Relaxed structures: AlGa2P2Sb

Biaxial strain was applied to AlGa2P2Sb in the (100) plane. Positive strain is tensile. Indices refer to the conventional cell of the ordered crystal (Cm). The atoms and the rest of the lattice relaxed, so that the only stress is the imposed one.

AlGa2P2Sb (Cm), relaxed in AM05 (VASP):
{"group": "Cm", "cell": {"a": 13.294, "b": 4.013, "c": 5.674, "beta": 115.17}, "sites": [["Al", "2a", 0.4863, 0.5, 0.9667], ["Ga", "2a", 0.1674, 0.5, 0.7042], ["Ga", "2a", 0.3462, 0, 0.3293], ["P", "2a", 0.3358, 0.5, 0.087], ["P", "2a", 0.4975, 0, 0.7468], ["Sb", "2a", 0.1668, 0, 0.4159]]}

AlGa2P2Sb (Cm), relaxed in LDA (CP2K):
{"group": "Cm", "cell": {"a": 13.177, "b": 3.979, "c": 5.62, "beta": 115.15}, "sites": [["Al", "2a", 0.4867, 0.5, 0.9678], ["Ga", "2a", 0.1674, 0.5, 0.7032], ["Ga", "2a", 0.3459, 0, 0.3293], ["P", "2a", 0.336, 0.5, 0.0867], ["P", "2a", 0.4975, 0, 0.7476], ["Sb", "2a", 0.1666, 0, 0.4153]]}

AlGa2P2Sb (Cm), -2% biaxial strain in the (100) plane, relaxed in r2SCAN (our DFT code):
{"group": "Cm", "cell": {"a": 13.392, "b": 3.938, "c": 5.572, "beta": 114.49}, "sites": [["Al", "2a", 0.0135, 0, 0.0305], ["Ga", "2a", 0.1538, 0.5, 0.6685], ["Ga", "2a", 0.3327, 0, 0.2937], ["P", "2a", 0.0022, 0.5, 0.2541], ["P", "2a", 0.1645, 0, 0.9157], ["Sb", "2a", 0.3332, 0.5, 0.5876]]}

AlGa2P2Sb (Cm), -2% biaxial strain in the (100) plane, relaxed in PBEsol (our DFT code):
{"group": "Cm", "cell": {"a": 13.367, "b": 3.927, "c": 5.551, "beta": 114.45}, "sites": [["Al", "2a", 0.4862, 0.5, 0.9695], ["Ga", "2a", 0.1673, 0.5, 0.7069], ["Ga", "2a", 0.3465, 0, 0.3317], ["P", "2a", 0.3351, 0.5, 0.0843], ["P", "2a", 0.4979, 0, 0.7456], ["Sb", "2a", 0.167, 0, 0.4119]]}

AlGa2P2Sb (Cm), -2% biaxial strain in the (100) plane, relaxed in AM05 (VASP):
{"group": "Cm", "cell": {"a": 13.381, "b": 3.932, "c": 5.56, "beta": 114.47}, "sites": [["Al", "2a", 0.4862, 0.5, 0.9692], ["Ga", "2a", 0.1673, 0.5, 0.707], ["Ga", "2a", 0.3465, 0, 0.3316], ["P", "2a", 0.3351, 0.5, 0.0844], ["P", "2a", 0.4979, 0, 0.7454], ["Sb", "2a", 0.1671, 0, 0.4124]]}

AlGa2P2Sb (Cm), -2% biaxial strain in the (100) plane, relaxed in LDA (CP2K):
{"group": "Cm", "cell": {"a": 13.264, "b": 3.901, "c": 5.507, "beta": 114.44}, "sites": [["Al", "2a", 0.0134, 0, 0.0298], ["Ga", "2a", 0.1538, 0.5, 0.6683], ["Ga", "2a", 0.3328, 0, 0.2941], ["P", "2a", 0.0021, 0.5, 0.2537], ["P", "2a", 0.1647, 0, 0.916], ["Sb", "2a", 0.3332, 0.5, 0.5881]]}

AlGa2P2Sb (Cm), -1% biaxial strain in the (100) plane, relaxed in r2SCAN (our DFT code):
{"group": "Cm", "cell": {"a": 13.349, "b": 3.979, "c": 5.629, "beta": 114.84}, "sites": [["Al", "2a", 0.0135, 0, 0.0316], ["Ga", "2a", 0.1539, 0.5, 0.6696], ["Ga", "2a", 0.3327, 0, 0.2951], ["P", "2a", 0.0024, 0.5, 0.2533], ["P", "2a", 0.1642, 0, 0.9144], ["Sb", "2a", 0.3333, 0.5, 0.5859]]}

AlGa2P2Sb (Cm), -1% biaxial strain in the (100) plane, relaxed in PBEsol (our DFT code):
{"group": "Cm", "cell": {"a": 13.317, "b": 3.967, "c": 5.607, "beta": 114.81}, "sites": [["Al", "2a", 0.4863, 0.5, 0.9681], ["Ga", "2a", 0.1673, 0.5, 0.7054], ["Ga", "2a", 0.3463, 0, 0.3304], ["P", "2a", 0.3355, 0.5, 0.0858], ["P", "2a", 0.4977, 0, 0.7464], ["Sb", "2a", 0.1669, 0, 0.4138]]}

AlGa2P2Sb (Cm), -1% biaxial strain in the (100) plane, relaxed in AM05 (VASP):
{"group": "Cm", "cell": {"a": 13.335, "b": 3.972, "c": 5.617, "beta": 114.82}, "sites": [["Al", "2a", 0.4862, 0.5, 0.9679], ["Ga", "2a", 0.1674, 0.5, 0.7055], ["Ga", "2a", 0.3464, 0, 0.3304], ["P", "2a", 0.3355, 0.5, 0.0858], ["P", "2a", 0.4977, 0, 0.7462], ["Sb", "2a", 0.1669, 0, 0.4142]]}

AlGa2P2Sb (Cm), -1% biaxial strain in the (100) plane, relaxed in LDA (CP2K):
{"group": "Cm", "cell": {"a": 13.217, "b": 3.94, "c": 5.563, "beta": 114.8}, "sites": [["Al", "2a", 0.0133, 0, 0.0311], ["Ga", "2a", 0.154, 0.5, 0.6696], ["Ga", "2a", 0.3327, 0, 0.2955], ["P", "2a", 0.0023, 0.5, 0.253], ["P", "2a", 0.1643, 0, 0.9145], ["Sb", "2a", 0.3333, 0.5, 0.5863]]}

AlGa2P2Sb (Cm), +1% biaxial strain in the (100) plane, relaxed in r2SCAN (our DFT code):
{"group": "Cm", "cell": {"a": 13.281, "b": 4.059, "c": 5.743, "beta": 115.51}, "sites": [["Al", "2a", 0.4867, 0.5, 0.9665], ["Ga", "2a", 0.1674, 0.5, 0.7024], ["Ga", "2a", 0.3459, 0, 0.3286], ["P", "2a", 0.3363, 0.5, 0.0875], ["P", "2a", 0.4972, 0, 0.7479], ["Sb", "2a", 0.1665, 0, 0.417]]}

AlGa2P2Sb (Cm), +1% biaxial strain in the (100) plane, relaxed in PBEsol (our DFT code):
{"group": "Cm", "cell": {"a": 13.238, "b": 4.047, "c": 5.721, "beta": 115.5}, "sites": [["Al", "2a", 0.4864, 0.5, 0.9659], ["Ga", "2a", 0.1675, 0.5, 0.703], ["Ga", "2a", 0.3461, 0, 0.3283], ["P", "2a", 0.3362, 0.5, 0.0881], ["P", "2a", 0.4973, 0, 0.7477], ["Sb", "2a", 0.1666, 0, 0.417]]}

AlGa2P2Sb (Cm), +1% biaxial strain in the (100) plane, relaxed in AM05 (VASP):
{"group": "Cm", "cell": {"a": 13.261, "b": 4.053, "c": 5.73, "beta": 115.5}, "sites": [["Al", "2a", 0.4863, 0.5, 0.9658], ["Ga", "2a", 0.1675, 0.5, 0.703], ["Ga", "2a", 0.3461, 0, 0.3285], ["P", "2a", 0.3361, 0.5, 0.0879], ["P", "2a", 0.4973, 0, 0.7474], ["Sb", "2a", 0.1667, 0, 0.4174]]}

AlGa2P2Sb (Cm), +1% biaxial strain in the (100) plane, relaxed in LDA (CP2K):
{"group": "Cm", "cell": {"a": 13.143, "b": 4.02, "c": 5.676, "beta": 115.49}, "sites": [["Al", "2a", 0.0132, 0, 0.0331], ["Ga", "2a", 0.1542, 0.5, 0.6716], ["Ga", "2a", 0.3326, 0, 0.298], ["P", "2a", 0.0027, 0.5, 0.2518], ["P", "2a", 0.1638, 0, 0.9123], ["Sb", "2a", 0.3335, 0.5, 0.5832]]}

AlGa2P2Sb (Cm), +2% biaxial strain in the (100) plane, relaxed in r2SCAN (our DFT code):
{"group": "Cm", "cell": {"a": 13.256, "b": 4.099, "c": 5.8, "beta": 115.83}, "sites": [["Al", "2a", 0.0133, 0, 0.0341], ["Ga", "2a", 0.1543, 0.5, 0.672], ["Ga", "2a", 0.3325, 0, 0.2986], ["P", "2a", 0.0029, 0.5, 0.2516], ["P", "2a", 0.1635, 0, 0.9119], ["Sb", "2a", 0.3336, 0.5, 0.5817]]}

AlGa2P2Sb (Cm), +2% biaxial strain in the (100) plane, relaxed in PBEsol (our DFT code):
{"group": "Cm", "cell": {"a": 13.208, "b": 4.087, "c": 5.777, "beta": 115.83}, "sites": [["Al", "2a", 0.0136, 0, 0.0349], ["Ga", "2a", 0.1541, 0.5, 0.6725], ["Ga", "2a", 0.3325, 0, 0.2981], ["P", "2a", 0.0029, 0.5, 0.2518], ["P", "2a", 0.1636, 0, 0.9111], ["Sb", "2a", 0.3335, 0.5, 0.5816]]}

AlGa2P2Sb (Cm), +2% biaxial strain in the (100) plane, relaxed in AM05 (VASP):
{"group": "Cm", "cell": {"a": 13.234, "b": 4.093, "c": 5.787, "beta": 115.83}, "sites": [["Al", "2a", 0.0136, 0, 0.0349], ["Ga", "2a", 0.154, 0.5, 0.6723], ["Ga", "2a", 0.3325, 0, 0.298], ["P", "2a", 0.0029, 0.5, 0.2521], ["P", "2a", 0.1636, 0, 0.9113], ["Sb", "2a", 0.3334, 0.5, 0.5813]]}

AlGa2P2Sb (Cm), +2% biaxial strain in the (100) plane, relaxed in LDA (CP2K):
{"group": "Cm", "cell": {"a": 13.115, "b": 4.06, "c": 5.732, "beta": 115.82}, "sites": [["Al", "2a", 0.4868, 0.5, 0.9662], ["Ga", "2a", 0.1675, 0.5, 0.7009], ["Ga", "2a", 0.3457, 0, 0.3276], ["P", "2a", 0.3365, 0.5, 0.0886], ["P", "2a", 0.4972, 0, 0.7486], ["Sb", "2a", 0.1664, 0, 0.4182]]}

AlGa2P2Sb (Cm), +2% biaxial strain in the (100) plane, other dimensions held, relaxed in r2SCAN (our DFT code):
{"group": "Cm", "cell": {"a": 13.354, "b": 4.099, "c": 5.8, "beta": 115.63}, "sites": [["Al", "2a", 0.0133, 0, 0.0334], ["Ga", "2a", 0.1543, 0.5, 0.6714], ["Ga", "2a", 0.3326, 0, 0.2983], ["P", "2a", 0.0028, 0.5, 0.252], ["P", "2a", 0.1636, 0, 0.9127], ["Sb", "2a", 0.3335, 0.5, 0.5822]]}

AlGa2P2Sb (Cm), +2% biaxial strain in the (100) plane, other dimensions held, relaxed in PBEsol (our DFT code):
{"group": "Cm", "cell": {"a": 13.325, "b": 4.087, "c": 5.777, "beta": 115.6}, "sites": [["Al", "2a", 0.0135, 0, 0.034], ["Ga", "2a", 0.1541, 0.5, 0.6717], ["Ga", "2a", 0.3325, 0, 0.2977], ["P", "2a", 0.0027, 0.5, 0.2523], ["P", "2a", 0.1638, 0, 0.9121], ["Sb", "2a", 0.3334, 0.5, 0.5823]]}

AlGa2P2Sb (Cm), +2% biaxial strain in the (100) plane, other dimensions held, relaxed in AM05 (VASP):
{"group": "Cm", "cell": {"a": 13.341, "b": 4.093, "c": 5.787, "beta": 115.61}, "sites": [["Al", "2a", 0.0136, 0, 0.0341], ["Ga", "2a", 0.154, 0.5, 0.6715], ["Ga", "2a", 0.3325, 0, 0.2977], ["P", "2a", 0.0027, 0.5, 0.2525], ["P", "2a", 0.1638, 0, 0.9123], ["Sb", "2a", 0.3333, 0.5, 0.5819]]}

AlGa2P2Sb (Cm), +2% biaxial strain in the (100) plane, other dimensions held, relaxed in LDA (CP2K):
{"group": "Cm", "cell": {"a": 13.224, "b": 4.06, "c": 5.732, "beta": 115.6}, "sites": [["Al", "2a", 0.4869, 0.5, 0.967], ["Ga", "2a", 0.1674, 0.5, 0.7013], ["Ga", "2a", 0.3456, 0, 0.3283], ["P", "2a", 0.3363, 0.5, 0.0876], ["P", "2a", 0.4973, 0, 0.7481], ["Sb", "2a", 0.1665, 0, 0.4176]]}
